Computed properties of Na2TlPSe4 (I-42m)

This crystal was derived from Na2TlPS4 (I-42m) by replacing S by Se.

Method
HSE06: hybrid DFT (VASP), gave the structure
r2SCAN: meta-GGA DFT (VASP), relaxed for itself
SevenNet-l3i5: machine-learned potential, relaxed for itself

Computing times, on virtual CPUs of a shared AMD EPYC server
Method | k-points | One run
HSE06 (VASP) | 3×3×3 | 6 min on 6 CPUs
r2SCAN (VASP) | 5×5×5 | 4.6 min on 1 CPU
DSH (VASP) | 3×3×3 | 3.6 min on 8 CPUs
SevenNet-l3i5 | n/a | under 1 s on 1 CPU
One run is the wall time to compute the 8-atom cell from scratch, at fixed geometry with those k-points, plus any analysis of its bands, orbitals and charges, which differs between methods. One run of DSH (VASP) leaves out the run for its permittivity. Semilocal runs correct the energies, forces and stresses of HSE06 (VASP) for a coarse k-mesh, and a single run's time leaves them out.

A machine-learned potential finds that this structure, once disturbed, distorts and gains at least 17 meV per atom. Spin-orbit coupling is left out of the properties listed below, though the crystal holds Tl. The formation energy's elemental references include orthorhombic P. The HSE06 k-mesh is coarse, which can put its gap about 0.05 eV off.

Structure
The crystal is tetragonal (I-42m). Its primitive cell in extended XYZ format, in Å:
8
Lattice="-3.7207 3.7207 4.1659 3.7207 -3.7207 4.1659 3.7207 3.7207 -4.1659" pbc="T T T"
Na 0 3.721 2.083
Na 3.721 0 2.083
P 0 0 4.166
Se 1.295 1.295 2.938
Se 1.295 -1.295 5.394
Se 2.426 2.426 -1.228
Se -1.295 1.295 5.394
Tl 0 0 0

Properties
Property | Method and value
Band gap (eV) | HSE06 gives 2.83, r2SCAN gives 2.16
Formation energy (eV/atom) | HSE06 gives −0.690, r2SCAN gives −0.727, SevenNet-l3i5 gives −0.610
Volume per atom (Å³) | HSE06 gives 28.84, r2SCAN gives 28.29, SevenNet-l3i5 gives 29.53
Harmonic-mean electron mass (m_e) | HSE06 gives 1.805, r2SCAN gives 2.361
Highest TO phonon at Γ (cm⁻¹) | SevenNet-l3i5 gives 386

OptPBE-vdW in the program VASP disagrees on the harmonic-mean electron mass, giving 3.509 m_e. PBEsol in the program VASP disagrees on the harmonic-mean electron mass, giving 0.907 m_e.

Stability
At 0 K, PBEsol in the program VASP finds it unstable against strain, though PBEsol in the program GPAW finds no imaginary vibration at the zone centre.